Relaxed structures: KNaGeAs2

In KNaGeAs2, every K atom was replaced by Rb or Cs. Each began in the structure of KNaGeAs2, and the atoms and the lattice relaxed within its symmetry.

RbNaGeAs2 (Ima2), held on the lattice of KNaGeAs2, relaxed in PBE (GPAW):
{"group": "Ima2", "cell": {"a": 6.645, "b": 6.796, "c": 12.921}, "sites": [["As", "4b", 0.25, 0.1767, 0.1416], ["As", "4b", 0.25, 0.6808, 0.8552], ["Ge", "4a", 0, 0, 0.2486], ["Na", "4b", 0.25, 0.6578, 0.1116], ["Rb", "4b", 0.25, 0.1623, 0.893]]}
